Cubic Mg6SnO8 from first principles

Mg6SnO8 was built from Cd6SnO8 (Fm-3m) by replacing Cd by Mg.

Method
Structure relaxed by r2SCAN in our DFT code. Also run on that structure: the hybrid HSE06 (our DFT code). Relaxed separately: PBEsol (our DFT code).

Computing times, on virtual CPUs of a shared AMD EPYC server
Method | k-points | One run
r2SCAN (our DFT code) | 5×5×5 | 14 s on 1 CPU
PBEsol (our DFT code) | 5×5×5 | 12 s on 1 CPU
rSCAN (VASP) | 5×5×5 | not given
MS1 (VASP) | 5×5×5 | not given
HSE06 (our DFT code) | 3×3×3 | 28 s on 1 CPU
LC-ωPBE (our DFT code) | 3×3×3 | 46 s on 1 CPU
HSE06+BSE (VASP) | 5×5×5 | not given
One run is the wall time to compute the 15-atom cell from scratch, at fixed geometry with those k-points, plus any analysis of its bands, orbitals and charges, which differs between methods. The time of a method with +BSE in its name includes its semilocal bands and screening, but not the run whose gap it borrows.

For the thermal conductivity, force constants were fitted to randomly displaced supercells, with k-meshes of their own, for the phonons' Boltzmann equation with three-phonon, four-phonon and isotope scattering. The crystal is perfect, ordered and at its 0 K volume, and conduction and scattering by electrons are left out. With r2SCAN or PBEsol, half of about 90 measured crystals came within a fifth and nine in ten within a factor of 2, not counting the softest and most anharmonic, for which no value is given. Heat that tunnels between modes is added, by Wigner's formula. A learned potential lacks long-range dipole forces, and is typically 10 to 25% from DFT.

Properties
Property | r2SCAN | HSE06 | PBEsol
Band gap (eV) | 4.66 | 5.57 | 3.78
Formation energy (eV/atom) | −2.693 | n/a | −2.514
Volume per atom (Å³) | 10.37 | n/a | 10.43
Mean lattice thermal conductivity at 300 K (W/(m K)) | 11.53 | n/a | 10.55

In r2SCAN the gap is direct; the valence edge is mainly O p; the conduction edge is mainly Mg s and O s. LC-ωPBE typically makes a semiconductor's gap 4.5 eV too wide. The hybrid LC-ωPBE in our DFT code disagrees on the band gap, giving 11.15 eV. Excitons were added by the Bethe-Salpeter equation (HSE06+BSE, in VASP), on r2SCAN bands moved rigidly to the gap of HSE06. The equation's k-mesh and limited bands can put its refractive index 5% off, or 10% near the absorption edge. HSE06's gap is often 1 to 3 eV too narrow in a wide-gap crystal, and about 1 eV in a thin film, which puts the excitons too low by as much, and an index up to 15% too high. In HSE06+BSE, the mean refractive index at 589 nm is 1.82.

Stability
At 0 K, r2SCAN finds no imaginary vibration at the zone centre.

Structure
{"space_group": "Fm-3m (No. 225)", "abc_angstrom": [8.537, 8.537, 8.537], "angles": [90, 90, 90], "sites": [["O", "8c", 0.25, 0.25, 0.25], ["O", "24e", 0, 0, 0.2391], ["Mg", "24d", 0, 0.25, 0.25], ["Sn", "4a", 0, 0, 0]]}